AgAlOSe (R3m)

AgAlOSe was built from CuAlOSe (R3m; itself made from CuAlO2 by substitution) by replacing Cu by Ag.

Method
Structure relaxed by PBE in the program VASP. Relaxed separately: the machine-learned potential SevenNet-0.

Computing times, on virtual CPUs of a shared server
Method | k-points | One run
PBE (VASP) | 13×13×13 | 5.2 min on 1 CPU
SevenNet-0 | n/a | under 1 s on 1 CPU
One run is the wall time to compute the 4-atom cell from scratch, at fixed geometry with those k-points, plus any analysis of its bands, orbitals and charges, which differs between methods.

The cell's proportions changed by 75% as it relaxed. The density of states is a broadened average over interpolated bands, and can be 20% or more from the value at the Fermi level itself. The Fermi velocity is from interpolated bands, which at times puts it 10 to 20% too low.

Properties
Property | Method and value
Formation energy (eV/atom) | PBE gives −1.080, SevenNet-0 gives −1.098
Volume per atom (Å³) | PBE gives 19.47, SevenNet-0 gives 19.12
Bulk modulus (GPa) | SevenNet-0 gives 54
Density of states at E_F (states/eV per atom) | PBE gives 0.29
Mean Fermi velocity (10⁵ m/s) | PBE gives 8.5

It has no band gap in PBE, and the states at the Fermi level are mainly Se p. Local-orbital LDA in the program SIESTA has no result, as it relaxes the crystal to another structure.

Stability
At 0 K, SevenNet-0 finds it unstable, with imaginary vibration in a supercell of 64 atoms (down to 58i cm⁻¹).

Structure
The crystal is trigonal (R3m). Its primitive cell in POSCAR format:
AgAlOSe
1.0
2.9717 0 0
-1.4858 -2.5735 0
0 1.7157 -10.1861
O Al Ag Se
1 1 1 1
Direct
0.8719 0.7437 0.6156
0.5169 0.0339 0.5508
0.9948 0.9897 0.9845
0.1163 0.2327 0.349